CsSbI6 (R-3m)

This crystal was modelled from CsSbCl6 (R-3) by replacing Cl by I.

How was it computed?
Structure relaxed by r2SCAN in our DFT code. Relaxed separately: PBEsol (our DFT code) and the machine-learned potential PET-OMat-S.

Computing times, on virtual CPUs of a shared AMD EPYC server
Method | k-points | One run
r2SCAN (our DFT code) | 5×5×5 | 70 s on 1 CPU
r2SCAN (VASP) | 5×5×5 | not given
PBEsol (our DFT code) | 5×5×5 | 45 s on 1 CPU
rSCAN (GPAW) | 5×5×5 | not given
MGGAC (VASP) | 5×5×5 | not given
HISS (our DFT code) | 3×3×3 | 64 s on 2 CPUs
HSE06 (our DFT code) | 3×3×3 | 55 s on 2 CPUs
PET-OMat-S | n/a | under 1 s on 1 CPU
One run is the wall time to compute the 8-atom cell from scratch, at fixed geometry with those k-points, plus any analysis of its bands, orbitals and charges, which differs between methods. Semilocal runs correct the energies, forces and stresses of HISS (our DFT code) and HSE06 (our DFT code) for a coarse k-mesh, and a single run's time leaves them out.

The formation energy's elemental references include the I2 molecule.

Where are the atoms?
The crystal is trigonal (R-3m). Its primitive cell in JSON:
{"lattice_angstrom": [[0.0, -6.6176, 3.1956], [5.731, 3.3088, 3.1956], [-5.731, 3.3088, 3.1956]], "species": ["I", "I", "I", "I", "I", "I", "Sb", "Cs"], "fractional": [[0.7956, 0.7956, 0.439], [0.2044, 0.2044, 0.561], [0.439, 0.7956, 0.7956], [0.561, 0.2044, 0.2044], [0.7956, 0.439, 0.7956], [0.2044, 0.561, 0.2044], [0.5, 0.5, 0.5], [0.0, 0.0, 0.0]]}

Sb has 6 I at 2.91 Å.

What does the calculation predict?
Property | r2SCAN | PBEsol | PET-OMat-S
Formation energy (eV/atom) | −0.742 | −0.715 | −0.631
Volume per atom (Å³) | 45.45 | 42.31 | 47.40
Bulk modulus (GPa) | n/a | 16 | 9
Shear modulus (GPa) | n/a | 6 | 4
Debye temperature from elasticity (K) | n/a | 109 | 91
Highest TO phonon at Γ (cm⁻¹) | 139 | 135 | 123

It has no band gap in r2SCAN. PBEsol+D3(BJ) in the program VASP disagrees on the formation energy, giving −0.928 eV/atom.

What is known of its stability?
At 0 K, r2SCAN finds a vibration that is very soft or unstable, though PBEsol finds no imaginary vibration at the zone centre.